Orthorhombic La2CuC from first principles

This crystal was derived from La2RuC (Immm) by replacing Ru by Cu.

We optimised the atoms and lattice with plane-wave PBEsol in our DFT code, keeping the symmetry. For comparison we relaxed it with the machine-learned potential MACE-MPA-0.

Computing times, on virtual CPUs of a shared AMD EPYC server
Method | k-points | One run
PBEsol (our DFT code) | 10×10×10 | 35 s on 1 CPU
r2SCAN (our DFT code) | 10×10×10 | 61 s on 1 CPU
mBEEF (VASP) | 10×10×10 | not given
HSE06 (our DFT code) | 8×8×8 | 43 s on 4 CPUs
MACE-MPA-0 | n/a | under 1 s on 1 CPU
One run is the wall time to compute the 4-atom cell from scratch, at fixed geometry with those k-points, plus any analysis of its bands, orbitals and charges, which differs between methods.

The formation energy's elemental references include diamond-cubic C. The plasma energy is the unscreened one, from the bands' slopes on the Fermi surface, which was sampled on a fine grid of its own, and not on the k-mesh. It is not the plasmon's energy, which is shifted by transitions between bands. Among metals that have been measured, Drude fits to optical data mostly come within 10% of such values for simple and noble metals. They are up to about 40% lower for transition metals and their compounds, and lower still for strongly correlated ones. The mean over directions is a root mean square. The resistivity is only the part that phonons cause in a perfect, ordered crystal, by the Boltzmann equation with harmonic phonons and no thermal expansion. In tests, half of 74 compounds measured 1.1 to 2 times r2SCAN's value, or 1.2 to 2.1 times PBEsol's, in part from their defects. A quarter measured more, carbides often several times as much, and a few about a third less than was computed. The mean over directions is the inverse of the mean conductivity, and is near a polycrystal's value.

Property | PBEsol | MACE-MPA-0
Formation energy (eV/atom) | −0.035 | −0.057
Volume per atom (Å³) | 24.23 | 25.31
Resistivity from phonons at 300 K (mean over directions), in μΩ cm | 47.4 | n/a
Drude plasma energy (mean over directions), in eV | 3.48 | n/a

It has no band gap in PBEsol. It has none in HSE06 either.

At 0 K, PBEsol finds no imaginary vibration in a supercell of 256 atoms, though r2SCAN in our DFT code finds an imaginary vibration in a supercell of 256 atoms, which may only come from too few k-points.

The crystal is orthorhombic (Immm). Its primitive cell in extended XYZ format, in Å:
4
Lattice="-3.6403 0 0 0 3.8151 0 1.8202 -1.9075 -6.9794" pbc="T T T"
C 0 1.908 0
Cu 0 0 0
La -1.82 1.908 -1.754
La 0 0 -5.225